Relaxed structures: NiAs

Films of NiAs with (10-10) faces were cut to different thicknesses. Each has the bulk's composition, and bare surfaces. The in-plane lattice was held at the bulk's, and all atoms relaxed.

The (10-10) surface of NiAs (P63/mmc), 6.2 Å film, relaxed in r2SCAN (VASP):
8
Lattice="3.6028 0 0 0 5.0075 0 0 0 18.1977" pbc="T T F"
As 0 1.252 6.624
Ni 1.801 0.042 7.68
Ni 1.801 2.462 7.68
As 0 3.756 8.404
As 1.801 1.252 9.794
Ni 0 2.546 10.518
Ni 0 4.966 10.518
As 1.801 3.756 11.574

The (10-10) surface of NiAs (P63/mmc), 6.2 Å film, relaxed in PBEsol (VASP):
8
Lattice="3.6011 0 0 0 4.9456 0 0 0 18.1977" pbc="T T F"
As 0 1.236 6.627
Ni 1.801 0.035 7.664
Ni 1.801 2.438 7.664
As 0 3.709 8.426
As 1.801 1.236 9.772
Ni 0 2.507 10.534
Ni 0 4.911 10.534
As 1.801 3.709 11.571

The (10-10) surface of NiAs (P63/mmc), 9.4 Å film, relaxed in r2SCAN (VASP):
12
Lattice="3.6028 0 0 0 5.0075 0 0 0 21.3164" pbc="T T F"
As 0 1.252 6.643
Ni 1.801 0.041 7.683
Ni 1.801 2.463 7.683
As 0 3.756 8.458
As 1.801 1.252 9.709
Ni 0 0 10.658
Ni 0 2.504 10.658
As 1.801 3.756 11.608
As 0 1.252 12.859
Ni 1.801 2.545 13.633
Ni 1.801 4.967 13.633
As 0 3.756 14.674

The (10-10) surface of NiAs (P63/mmc), 9.4 Å film, relaxed in PBEsol (VASP):
12
Lattice="3.6011 0 0 0 4.9456 0 0 0 21.3164" pbc="T T F"
As 0 1.236 6.653
Ni 1.801 0.033 7.674
Ni 1.801 2.44 7.674
As 0 3.709 8.477
As 1.801 1.236 9.704
Ni 0 0 10.658
Ni 0 2.473 10.658
As 1.801 3.709 11.613
As 0 1.236 12.839
Ni 1.801 2.506 13.642
Ni 1.801 4.913 13.642
As 0 3.709 14.663

The (10-10) surface of NiAs (P63/mmc), 12.5 Å film, relaxed in r2SCAN (VASP):
16
Lattice="3.6028 0 0 0 5.0075 0 0 0 24.435" pbc="T T F"
As 0 1.252 6.624
Ni 1.801 0.035 7.682
Ni 1.801 2.468 7.682
As 0 3.756 8.475
As 1.801 1.252 9.692
Ni 0 2.509 10.682
Ni 0 5.002 10.682
As 1.801 3.756 11.684
As 0 1.252 12.751
Ni 1.801 0.005 13.753
Ni 1.801 2.499 13.753
As 0 3.756 14.743
As 1.801 1.252 15.96
Ni 0 2.539 16.753
Ni 0 4.972 16.753
As 1.801 3.756 17.811

The (10-10) surface of NiAs (P63/mmc), 12.5 Å film, relaxed in PBEsol (VASP):
16
Lattice="3.6011 0 0 0 4.9456 0 0 0 24.435" pbc="T T F"
As 0 1.236 6.638
Ni 1.801 0.027 7.672
Ni 1.801 2.446 7.672
As 0 3.709 8.495
As 1.801 1.236 9.689
Ni 0 2.478 10.676
Ni 0 4.94 10.676
As 1.801 3.709 11.687
As 0 1.236 12.748
Ni 1.801 0.005 13.759
Ni 1.801 2.468 13.759
As 0 3.709 14.746
As 1.801 1.236 15.94
Ni 0 2.5 16.763
Ni 0 4.918 16.763
As 1.801 3.709 17.797

The (10-10) surface of NiAs (P63/mmc), 15.6 Å film, relaxed in r2SCAN (VASP):
20
Lattice="3.6028 0 0 0 5.0075 0 0 0 27.5537" pbc="T T F"
As 0 1.252 6.621
Ni 1.801 0.038 7.675
Ni 1.801 2.466 7.675
As 0 3.756 8.454
As 1.801 1.252 9.693
Ni 0 2.512 10.679
Ni 0 4.999 10.679
As 1.801 3.756 11.694
As 0 1.252 12.732
Ni 1.801 0 13.777
Ni 1.801 2.504 13.777
As 0 3.756 14.821
As 1.801 1.252 15.86
Ni 0 0.008 16.875
Ni 0 2.496 16.875
As 1.801 3.756 17.86
As 0 1.252 19.099
Ni 1.801 2.542 19.879
Ni 1.801 4.969 19.879
As 0 3.756 20.933

The (10-10) surface of NiAs (P63/mmc), 15.6 Å film, relaxed in PBEsol (VASP):
20
Lattice="3.6011 0 0 0 4.9456 0 0 0 27.5537" pbc="T T F"
As 0 1.236 6.638
Ni 1.801 0.029 7.667
Ni 1.801 2.444 7.667
As 0 3.709 8.48
As 1.801 1.236 9.691
Ni 0 2.481 10.675
Ni 0 4.937 10.675
As 1.801 3.709 11.698
As 0 1.236 12.733
Ni 1.801 0 13.777
Ni 1.801 2.473 13.777
As 0 3.709 14.821
As 1.801 1.236 15.855
Ni 0 0.008 16.879
Ni 0 2.464 16.879
As 1.801 3.709 17.863
As 0 1.236 19.074
Ni 1.801 2.502 19.886
Ni 1.801 4.916 19.886
As 0 3.709 20.916
